Relaxed structures: In2Al3P5

One point defect at a time was put into In2Al3P5: P vacancy (site 3 of 5); P vacancy (site 4 of 5); In-on-P antisite (site 5 of 5). The perfect cell has 30 atoms. Its lattice was held, and the atoms relaxed.

A neutral P vacancy (site 3 of 5) in In2Al3P5 (Cm), 30-atom cell, spin-polarized, relaxed in r2SCAN (VASP):
29
Lattice="6.5999 5.9781 -0.0001 -6.5999 5.9781 0.0001 -4.8001 0 8.5131" pbc="T T T"
Al -0.1 3.985 0.072
P -4.278 6.005 0.399
P 2.322 7.944 0.399
P 2.298 3.985 0.468
Al -3.724 3.985 1.5
Al 2.964 5.974 1.656
Al -3.636 7.975 1.656
P 5.32 5.966 1.98
P -1.28 7.983 1.98
P -1.411 3.985 2.088
In -0.263 9.964 3.271
In -0.613 1.962 3.418
In -0.613 6.009 3.418
P 1.908 6.148 3.763
P -4.692 7.801 3.763
In -4.196 2.399 5.126
In -4.196 5.571 5.126
In -4.109 9.964 5.08
P -1.592 9.964 5.581
P -1.709 2.013 5.725
P -1.709 5.958 5.725
Al -1.16 3.985 6.944
Al -7.797 5.955 6.873
Al -1.197 7.994 6.873
P -5.405 9.964 7.32
P -5.471 2.023 7.35
P -5.471 5.948 7.35
Al 1.763 5.997 8.482
Al -4.837 7.952 8.482

A neutral P vacancy (site 3 of 5) in In2Al3P5 (Cm), 30-atom cell, spin-polarized, relaxed in PBEsol (Quantum ESPRESSO) (doubtful):
29
Lattice="6.5877 5.9673 -0.0011 -6.5877 5.9673 0.0011 -4.7925 0 8.48" pbc="T T T"
Al -0.12 3.978 0.083
P -4.264 5.991 0.406
P 2.324 7.932 0.405
P 2.283 3.978 0.467
Al -3.808 3.978 1.589
Al 2.968 5.96 1.648
Al -3.62 7.963 1.649
P 5.33 5.95 1.978
P -1.258 7.973 1.979
P -1.45 3.978 2.089
In -0.152 9.946 3.226
In -0.615 1.971 3.399
In -0.615 5.986 3.399
P 1.898 6.132 3.751
P -4.689 7.792 3.752
In -4.197 2.374 5.107
In -4.197 5.582 5.107
In -4.082 9.946 5.051
P -1.562 9.946 5.509
P -1.718 2.009 5.696
P -1.718 5.948 5.696
Al -7.795 5.928 6.842
Al -1.207 7.996 6.841
Al -1.162 3.978 6.917
P -5.472 2.022 7.316
P -5.472 5.935 7.316
P -5.386 9.946 7.279
Al 1.768 5.989 8.445
Al -4.82 7.935 8.446

A neutral In-on-P antisite (site 5 of 5) in In2Al3P5 (Cm), 30-atom cell, spin-polarized, relaxed in r2SCAN (VASP):
30
Lattice="6.5999 5.9781 -0.0001 -6.5999 5.9781 0.0001 -4.8001 0 8.5131" pbc="T T T"
Al 6.326 5.978 0.056
P 2.33 4.022 0.381
In -4.338 5.978 0.382
P 2.33 7.934 0.381
Al 2.882 5.978 1.627
Al -3.543 3.765 1.704
Al -3.543 8.191 1.704
P -1.242 3.973 1.979
P -1.242 7.983 1.979
P 5.164 5.978 2.07
In -0.585 1.987 3.372
In -0.657 5.978 3.388
In -0.585 9.97 3.372
P -4.681 3.96 3.73
P 1.827 5.978 3.709
P -4.681 7.997 3.73
In -4.068 5.978 5.098
In -4.176 1.949 5.184
In -4.176 10.007 5.184
P -1.682 1.978 5.663
P -1.635 5.978 5.707
P -1.682 9.979 5.663
Al -7.591 5.978 6.802
Al -1.198 3.953 6.873
Al -1.198 8.004 6.873
P -5.505 2.008 7.349
P -5.313 5.978 7.29
P -5.505 9.948 7.349
Al -4.817 3.976 8.483
Al -4.817 7.98 8.483

A neutral In-on-P antisite (site 5 of 5) in In2Al3P5 (Cm), 30-atom cell, spin-polarized, relaxed in PBEsol (Quantum ESPRESSO) (doubtful):
30
Lattice="6.5877 5.9673 -0.0011 -6.5877 5.9673 0.0011 -4.7925 0 8.48" pbc="T T T"
Al 6.304 5.967 0.086
P 2.324 4.072 0.361
P 2.324 7.863 0.361
In -4.348 5.967 0.476
Al -3.545 3.738 1.587
Al 2.878 5.967 1.646
Al -3.545 8.197 1.587
P -1.253 3.94 1.985
P -1.253 7.995 1.985
P 5.154 5.967 2.108
In -0.678 5.967 3.344
In -0.571 1.98 3.401
In -0.571 9.955 3.401
P -4.653 3.966 3.664
P 1.797 5.967 3.706
P -4.653 7.969 3.664
In -4.175 1.961 5.142
In -4.056 5.967 5.058
In -4.175 9.974 5.142
P -1.698 1.953 5.683
P -1.63 5.967 5.66
P -1.698 9.982 5.683
Al -1.192 3.956 6.841
Al -7.551 5.967 6.846
Al -1.192 7.978 6.841
P -5.481 1.997 7.312
P -5.28 5.967 7.266
P -5.481 9.938 7.312
Al -4.808 3.958 8.463
Al -4.808 7.976 8.463
